Relaxed structures: CaSnF6

Hydrostatic pressure was applied to CaSnF6. The atoms and the lattice relaxed at each pressure.

CaSnF6 (P312), relaxed in LDA (our DFT code):
{"group": "P312", "cell": {"a": 5.112, "c": 5.054}, "sites": [["Ca", "1a", 0, 0, 0], ["F", "6l", 0.0278, 0.3538, 0.2698], ["Sn", "1d", "1/3", "2/3", 0.5]]}

CaSnF6 (P312), at 4 GPa, relaxed in r2SCAN (our DFT code):
{"group": "P312", "cell": {"a": 4.983, "c": 5.118}, "sites": [["Ca", "1a", 0, 0, 0], ["F", "6l", 0.0134, 0.3545, 0.2713], ["Sn", "1d", "1/3", "2/3", 0.5]]}

CaSnF6 (P312), at 4 GPa, relaxed in PBEsol (VASP):
{"group": "P312", "cell": {"a": 4.997, "c": 5.11}, "sites": [["Ca", "1a", 0, 0, 0], ["F", "6l", 0.0121, 0.3535, 0.2696], ["Sn", "1d", "1/3", "2/3", 0.5]]}

CaSnF6 (P312), at 4 GPa, relaxed in LDA (our DFT code):
{"group": "P312", "cell": {"a": 4.861, "c": 5.077}, "sites": [["Ca", "1a", 0, 0, 0], ["F", "6l", 0.0049, 0.3514, 0.2699], ["Sn", "1d", "1/3", "2/3", 0.5]]}

CaSnF6 (P312), at 8 GPa, relaxed in r2SCAN (our DFT code):
{"group": "P312", "cell": {"a": 4.843, "c": 5.096}, "sites": [["Ca", "1a", 0, 0, 0], ["F", "6l", 0.0016, 0.3531, 0.2703], ["Sn", "1d", "1/3", "2/3", 0.5]]}

CaSnF6 (P312), at 8 GPa, relaxed in PBEsol (VASP):
{"group": "P312", "cell": {"a": 4.848, "c": 5.09}, "sites": [["Ca", "1a", 0, 0, 0], ["F", "6l", 0.3527, 0.0005, 0.2686], ["Sn", "1d", "1/3", "2/3", 0.5]]}

CaSnF6 (P312), at 8 GPa, relaxed in LDA (our DFT code):
{"group": "P312", "cell": {"a": 4.746, "c": 5.046}, "sites": [["Ca", "1a", 0, 0, 0], ["F", "6l", 0.3557, 0.0051, 0.2687], ["Sn", "1d", "1/3", "2/3", 0.5]]}

CaSnF6 (P312), at 16 GPa, relaxed in r2SCAN (our DFT code):
{"group": "P312", "cell": {"a": 4.694, "c": 5.011}, "sites": [["Ca", "1a", 0, 0, 0], ["F", "6l", 0.3628, 0.0106, 0.2678], ["Sn", "1d", "1/3", "2/3", 0.5]]}

CaSnF6 (P312), at 16 GPa, relaxed in PBEsol (VASP):
{"group": "P312", "cell": {"a": 4.695, "c": 5.001}, "sites": [["Ca", "1a", 0, 0, 0], ["F", "6l", 0.3645, 0.0132, 0.266], ["Sn", "1d", "1/3", "2/3", 0.5]]}

CaSnF6 (P312), at 16 GPa, relaxed in LDA (our DFT code):
{"group": "P312", "cell": {"a": 4.622, "c": 4.95}, "sites": [["Ca", "1a", 0, 0, 0], ["F", "6l", 0.3661, 0.0158, 0.266], ["Sn", "1d", "1/3", "2/3", 0.5]]}
